Crystal record: Mn6Ti2C5 (R-3m)

The starting structure is that of Ti8C5 (R-3m), with the Ti on one of its sites replaced by Mn.

Method
VASP relaxed the atoms and the lattice in PBE, with PBE PAW potentials (C, Ti_pv, Mn_pv), a 520 eV cutoff, Gaussian smearing of 0.1 eV and 6×6×6 k-points along the computed cell's own vectors. The spins are collinear and spin–orbit coupling is left out, so no moment has an orbital part. An atom's moment is the part within a sphere round it, so the atoms' moments needn't add up to the cell's. In a test, such moments on V to Ni lay typically 0.2 to 0.4 μB from measured ordered moments. In a test, a search of spin orders like the one below ended with antiparallel spins for three in four known antiferromagnets, and with parallel ones for seven in eight ferromagnets.

Computing times, on virtual CPUs of a shared server
Method | k-points | Work | Runs | Total CPU time
PBE (VASP) | 6×6×6 | 1 cell of 26 atoms, relaxed | 10 | 12 h
A total includes any relaxation, mostly from another method's geometry, and further runs for band edges, spin states, other properties or references, whose cells and meshes can differ.

The PBE formation energy is against the pure elements, each relaxed by the same method, and has no fitted corrections. In a test on known compounds, such values lay typically 0.05 eV per atom from measured enthalpies, and over 0.18 in one case of ten. It doesn't show whether the crystal is stable against other compounds.

Structure
The crystal is trigonal (R-3m). Its 26-atom cell in POSCAR format:
Mn6Ti2C5
1.0
-5.8091 0 0
-2.9046 5.0309 0
0 -3.3539 -8.848
C Ti Mn
10 4 12
Direct
0.25 0.5 0.75
0.75 0 0.75
0.25 0 0.75
0.25 0.5 0.25
0 0 0
0.75 0.5 0.25
0.25 0 0.25
0.75 0 0.25
0.75 0.5 0.75
0.5 0 0.5
0.1319 0.7362 0.6042
0.3681 0.2638 0.8958
0.6319 0.7362 0.1042
0.8681 0.2638 0.3958
0.385 0.7508 0.3658
0.385 0.2301 0.3658
0.8643 0.7508 0.3658
0.6357 0.2492 0.1342
0.115 0.2492 0.1342
0.115 0.7699 0.1342
0.885 0.7508 0.8658
0.885 0.2301 0.8658
0.3643 0.7508 0.8658
0.1357 0.2492 0.6342
0.615 0.2492 0.6342
0.615 0.7699 0.6342

Spin moments in μB, in the same order of atoms:
PBE: 0.06 0.06 0.06 −0.09 0.00 −0.06 −0.06 −0.06 0.09 0.00 −0.08 −0.08 0.08 0.08 1.54 1.54 1.54 1.54 1.54 1.54 −1.54 −1.54 −1.54 −1.54 −1.54 −1.54

Results
Net spin moment of the 26-atom cell: PBE gives 0.00 μB
Formation energy: PBE gives −0.102 eV/atom
Volume: PBE gives 9.95 Å³ per atom

In PBE the state given has antiparallel spins that cancel, and no gap or one of under 0.1 eV. Its spins started with sizes of 4 μB on Mn. The cell was doubled to hold this order. The crystal was first relaxed from a start with parallel spins, and two other patterns of signs were then tried at that geometry. The lower lay 2 meV per atom of Mn below the first state, so it was relaxed in its turn and is the one given. The first had parallel spins, with a net moment of 13.54 μB for this cell. So small a difference leaves the true order open. The relaxation kept the symmetry of the atoms and their starting spins. Any distortions of under 0.02 Å were then averaged out.